Relaxed structures: Ga3AlN4

In Ga3AlN4, every N atom was replaced by P or As. Each began in the structure of Ga3AlN4, and the atoms and the lattice relaxed within its symmetry.

Ga3AlP4 (Cm), relaxed in LDA (Quantum ESPRESSO):
{"group": "Cm", "cell": {"a": 14.173, "b": 3.807, "c": 6.59, "beta": 117.69}, "sites": [["Al", "2a", 0.5, 0, 0.1671], ["Ga", "2a", 0.0003, 0, 0.6665], ["Ga", "2a", 0.25, 0.5, 0.0835], ["Ga", "2a", 0.2509, 0, 0.584], ["P", "2a", 0.1872, 0, 0.8535], ["P", "2a", 0.1875, 0.5, 0.3548], ["P", "2a", 0.4366, 0.5, 0.2704], ["P", "2a", 0.4375, 0, 0.7701]]}
